Relaxed structures: Ga3AlN4

A uniaxial stress strained Ga3AlN4 along [010]. Positive strain is tensile. Indices refer to the conventional cell of the ordered crystal (Pm). On the hexagonal axes of the simpler crystal in which Al and Ga aren't told apart, [010] is of the type <11-20>. The atoms and the rest of the lattice relaxed, so that the only stress is the imposed one.

Ga3AlN4 (Pm), -1.2% uniaxial strain along [010], relaxed in PBEsol (VASP):
{"group": "Pm", "cell": {"a": 5.151, "b": 3.126, "c": 5.498, "beta": 90.03}, "sites": [["Al", "1a", 0.9983, 0, 0.833], ["Ga", "1a", 0.4999, 0, 0.1646], ["Ga", "1b", 0.4999, 0.5, 0.6679], ["Ga", "1b", 0.9992, 0.5, 0.3343], ["N", "1a", 0.3668, 0, 0.8343], ["N", "1a", 0.8783, 0, 0.1585], ["N", "1b", 0.3775, 0.5, 0.3354], ["N", "1b", 0.8802, 0.5, 0.672]]}

Ga3AlN4 (Pm), +1.2% uniaxial strain along [010], relaxed in PBEsol (VASP):
{"group": "Pm", "cell": {"a": 5.131, "b": 3.202, "c": 5.455, "beta": 90.05}, "sites": [["Al", "1a", 0.9973, 0, 0.8323], ["Ga", "1a", 0.4988, 0, 0.1656], ["Ga", "1b", 0.4988, 0.5, 0.6689], ["Ga", "1b", 0.9982, 0.5, 0.3333], ["N", "1a", 0.3678, 0, 0.8311], ["N", "1a", 0.8792, 0, 0.1615], ["N", "1b", 0.3785, 0.5, 0.3322], ["N", "1b", 0.8813, 0.5, 0.6752]]}

Ga3AlN4 (Pm), +2.4% uniaxial strain along [010], relaxed in PBEsol (VASP):
{"group": "Pm", "cell": {"a": 5.12, "b": 3.24, "c": 5.434, "beta": 90.06}, "sites": [["Al", "1a", 0.9968, 0, 0.832], ["Ga", "1a", 0.4982, 0, 0.166], ["Ga", "1b", 0.4983, 0.5, 0.6693], ["Ga", "1b", 0.9977, 0.5, 0.3329], ["N", "1a", 0.3683, 0, 0.8294], ["N", "1a", 0.8797, 0, 0.163], ["N", "1b", 0.3791, 0.5, 0.3305], ["N", "1b", 0.8818, 0.5, 0.6768]]}

Ga3AlN4 (Pm), +2.4% uniaxial strain along [010], other dimensions held, relaxed in PBEsol (VASP):
{"group": "Pm", "cell": {"a": 5.141, "b": 3.24, "c": 5.477, "beta": 90.04}, "sites": [["Al", "1a", 0.997, 0, 0.8322], ["Ga", "1a", 0.4983, 0, 0.1658], ["Ga", "1b", 0.4983, 0.5, 0.669], ["Ga", "1b", 0.9977, 0.5, 0.3331], ["N", "1a", 0.3683, 0, 0.8304], ["N", "1a", 0.8796, 0, 0.1622], ["N", "1b", 0.379, 0.5, 0.3314], ["N", "1b", 0.8818, 0.5, 0.676]]}
